Crystal record: Cu3InSe6 (Cmmm)

Cu3InSe6 was built from Cu3InO6 (Cmmm) by replacing O by Se.

Method
The geometry is from PBEsol (VASP, 520 eV cutoff) under symmetry constraints. Single-point runs followed with the hybrid HSE06 (VASP). Values from the machine-learned potential MACE-MPA-0 follow a separate relaxation.

Computing times, on virtual CPUs of a shared Intel Xeon server
Method | k-points | One run
PBEsol (VASP) | 5×5×9 | not given
r2SCAN (VASP) | 5×5×9 | not given
HSE06 (VASP) | 6×6×10 | not given
MACE-MPA-0 | n/a | under 1 s on 1 CPU
PBEsol+DMFT (w2dynamics) | 10×6×6 | 17 min on 8 CPUs
One run is the wall time to compute the 10-atom cell from scratch, at fixed geometry with those k-points, plus any analysis of its bands, orbitals and charges, which differs between methods. HSE06 (VASP) takes its exact exchange from every second k-point along each axis. DMFT's k-points and times are for primitive cells, which can have fewer atoms, and one run covers its bands and all the iterations of its loop.

A machine-learned potential finds that this structure, once disturbed, distorts and gains at least 27 meV per atom. HSE06 tends to make a metal's bands too wide and its moments too large, so a GGA is often nearer to measurement. The density of states is a broadened average over interpolated bands, and can be 20% or more from the value at the Fermi level itself. The k-mesh alone can make changes of about 3% in the density of states, so its trend here is hardly resolved.

Structure
The crystal is orthorhombic (Cmmm). Its primitive cell in JSON:
{"lattice_angstrom": [[4.6905, -5.7106, 0.0], [4.6905, 5.7106, 0.0], [0.0, 0.0, 3.903]], "species": ["Se", "Se", "Se", "Se", "Se", "Se", "Cu", "Cu", "Cu", "In"], "fractional": [[0.6674, 0.3326, 0.5], [0.3326, 0.6674, 0.5], [0.0821, 0.3229, 0.0], [0.9179, 0.6771, 0.0], [0.3229, 0.0821, 0.0], [0.6771, 0.9179, 0.0], [0.0, 0.0, 0.0], [0.0, 0.5, 0.5], [0.5, 0.0, 0.5], [0.5, 0.5, 0.0]]}

Properties
Formation energy (eV/atom): PBEsol gives −0.072, MACE-MPA-0 gives −0.088
Volume per atom (Å³): PBEsol gives 20.91, MACE-MPA-0 gives 21.86
Bulk modulus (GPa): MACE-MPA-0 gives 60
Density of states at E_F (states/eV per atom): PBEsol gives 0.70, HSE06 gives 0.49

It has no band gap in PBEsol, and the states at the Fermi level are mainly Se p and Cu d. It has none in HSE06 either. Dynamical mean-field theory (PBEsol+DMFT in w2dynamics; U = 9.4 eV and J = 0.98 eV on Cu d; a static U of 3 eV on Se p) describes the paramagnet at 600 K. Such results depend on U and J, and some true Mott insulators stay metals. The paramagnet is a Fermi liquid. It has a mass enhancement of 1.0 and no large unscreened d moment.

Stability
At 0 K, MACE-MPA-0 finds it unstable, with imaginary vibration at the zone centre (down to 40i cm⁻¹).